Relaxed structures: Rb3Mn2Cl7

One point defect at a time was put into Rb3Mn2Cl7: Cl vacancy (site 2 of 3); Rb vacancy (12-fold site); Mn interstitial. The perfect cell has 24 atoms. Its lattice was held, and the atoms relaxed.

Rb3Mn2Cl7 (I4/mmm), spin-polarized, relaxed in PBE (GPAW):
{"group": "I4/mmm", "cell": {"a": 5.097, "c": 26.361}, "sites": [["Cl", "2b", 0, 0, 0.5], ["Cl", "4e", 0, 0, 0.3075], ["Cl", "8g", 0, 0.5, 0.095], ["Mn", "4e", 0, 0, 0.4019], ["Rb", "2a", 0, 0, 0], ["Rb", "4e", 0, 0, 0.1817]]}

A neutral Cl vacancy (site 2 of 3) in Rb3Mn2Cl7 (I4/mmm), 24-atom cell, spin-polarized, relaxed in PBE (GPAW):
23
Lattice="-5.0972 5.0972 0 -5.0972 -5.0972 0 2.5486 2.5486 13.1805" pbc="T T T"
Cl -2.549 -2.549 0.132
Mn -2.549 2.549 2.251
Mn -2.549 -2.549 2.622
Cl -5.175 -2.549 2.676
Cl -7.646 -0.078 2.676
Cl -2.548 0.078 2.676
Cl -5.02 2.549 2.676
Rb -5.097 0 4.747
Rb 0 0 4.759
Cl -2.549 -2.549 5.125
Cl -5.097 0 7.983
Cl 0 0 7.989
Rb -2.549 -2.549 8.408
Rb -2.549 2.549 8.552
Mn -5.097 0 10.503
Cl -2.532 -0.002 10.649
Mn 0 0 10.567
Cl 0.002 2.532 10.649
Cl -5.099 2.566 10.649
Cl -2.566 5.099 10.649
Rb -2.549 -2.549 13.135
Cl -5.097 0 13.053
Rb -2.549 2.549 13.156

A neutral Rb vacancy (12-fold site) in Rb3Mn2Cl7 (I4/mmm), 24-atom cell, spin-polarized, relaxed in PBE (GPAW):
{"group": "Cmmm", "cell": {"a": 7.209, "b": 26.361, "c": 7.209}, "sites": [["Cl", "2b", 0, 0.5, 0], ["Cl", "2d", 0, 0, 0.5], ["Cl", "4i", 0, 0.3123, 0], ["Cl", "4j", 0, 0.1876, 0.5], ["Cl", "16r", 0.2471, 0.406, 0.2529], ["Mn", "4i", 0, 0.4061, 0], ["Mn", "4j", 0, 0.0937, 0.5], ["Rb", "2c", 0, 0.5, 0.5], ["Rb", "4i", 0, 0.1769, 0], ["Rb", "4j", 0, 0.3196, 0.5]]}

A neutral Mn interstitial in Rb3Mn2Cl7 (I4/mmm), 24-atom cell, spin-polarized, relaxed in PBE (GPAW):
25
Lattice="-5.0972 5.0972 0 -5.0972 -5.0972 0 2.5486 2.5486 13.1805" pbc="T T T"
Cl -2.543 2.52 0.055
Mn -7.111 1.717 1.945
Cl -5.258 -1.974 2.525
Cl -1.956 0.045 2.458
Cl -8.306 -0.13 2.657
Cl -4.95 1.969 2.741
Mn -2.539 2.498 2.692
Mn -3.144 -1.657 3.482
Rb -0.147 0.06 5.069
Rb -5.755 0.064 5.182
Cl -2.553 2.456 5.226
Cl -2.892 -2.545 5.585
Cl -5.004 4.961 8.138
Cl -5.015 0.115 8.216
Rb -2.523 2.505 8.492
Rb -7.491 2.573 8.67
Cl 0.082 2.545 10.611
Mn -4.994 5.075 10.561
Mn -5.015 0.009 10.694
Cl -2.462 0.004 10.739
Cl -2.467 5.083 10.716
Cl -4.976 2.557 10.852
Rb -2.284 2.514 12.99
Rb -7.593 2.558 13.017
Cl 0.048 0.159 13.098
